Relaxed structures: YAg

In YAg, every Ag atom was replaced by Cu or Cd. Each began in the structure of YAg, and the atoms and the lattice relaxed within its symmetry.

YCu (Pm-3m), held on the lattice of YAg, relaxed in PBEsol (VASP):
{"group": "Pm-3m", "cell": {"a": 3.581}, "sites": [["Cu", "1a", 0, 0, 0], ["Y", "1b", 0.5, 0.5, 0.5]]}

YCu (Pm-3m), held on the lattice of YAg, relaxed in LDA (Quantum ESPRESSO):
{"group": "Pm-3m", "cell": {"a": 3.538}, "sites": [["Cu", "1a", 0, 0, 0], ["Y", "1b", 0.5, 0.5, 0.5]]}

YCu (Pm-3m), held on the lattice of YAg, relaxed in r2SCAN (VASP):
{"group": "Pm-3m", "cell": {"a": 3.625}, "sites": [["Cu", "1a", 0, 0, 0], ["Y", "1b", 0.5, 0.5, 0.5]]}
